Relaxed structures: Hf2Zr2C3N

One point defect at a time was put into Hf2Zr2C3N: C vacancy (next to 6 Hf); C-on-N antisite. The perfect cell has 32 atoms. Its lattice was held, and the atoms relaxed.

Hf2Zr2C3N (R3m), relaxed in PBEsol (VASP):
{"group": "R3m", "cell": {"a": 3.265, "c": 31.927}, "sites": [["C", "3a", 0, 0, 0.2516], ["C", "3a", 0, 0, 0.4987], ["C", "3a", 0, 0, 0.7483], ["Hf", "3a", 0, 0, 0.125], ["Hf", "3a", 0, 0, 0.3762], ["N", "3a", 0, 0, 0.0014], ["Zr", "3a", 0, 0, 0.6245], ["Zr", "3a", 0, 0, 0.8743]]}

A neutral C vacancy (next to 6 Hf) in Hf2Zr2C3N (R3m), 32-atom cell, relaxed in PBEsol (VASP):
{"group": "R3m", "cell": {"a": 6.529, "c": 31.927}, "sites": [["C", "3a", 0, 0, 0.5021], ["C", "3a", 0, 0, 0.7489], ["C", "9b", 0.0006, 0.5003, 0.2516], ["C", "9b", 0.167, 0.3341, 0.0819], ["C", "9b", 0.1676, 0.3351, 0.8351], ["Hf", "3a", 0, 0, 0.6234], ["Hf", "3a", 0, 0, 0.8754], ["Hf", "9b", 0.0101, 0.5051, 0.6256], ["Hf", "9b", 0.171, 0.342, 0.2074], ["N", "3a", 0, 0, 0.9971], ["N", "9b", 0.0029, 0.5015, 0.9984], ["Zr", "3a", 0, 0, 0.126], ["Zr", "3a", 0, 0, 0.3751], ["Zr", "9b", 0.0012, 0.5006, 0.3753], ["Zr", "9b", 0.1674, 0.3348, 0.4582]]}

A neutral C-on-N antisite in Hf2Zr2C3N (R3m), 32-atom cell, relaxed in PBEsol (VASP):
{"group": "R3m", "cell": {"a": 6.529, "c": 31.927}, "sites": [["C", "3a", 0, 0, 0.2511], ["C", "3a", 0, 0, 0.5012], ["C", "3a", 0, 0, 0.7491], ["C", "3a", 0, 0, 0.999], ["C", "9b", 0, 0.5, 0.5012], ["C", "9b", 0.0012, 0.5006, 0.2513], ["C", "9b", 0.1672, 0.3344, 0.0821], ["Hf", "3a", 0, 0, 0.6238], ["Hf", "3a", 0, 0, 0.8752], ["Hf", "9b", 0.0004, 0.5002, 0.6242], ["Hf", "9b", 0.1667, 0.3334, 0.2085], ["N", "9b", 0.0001, 0.5001, 0.9986], ["Zr", "3a", 0, 0, 0.1256], ["Zr", "3a", 0, 0, 0.3754], ["Zr", "9b", 0.0001, 0.5, 0.1256], ["Zr", "9b", 0.167, 0.3339, 0.7083]]}
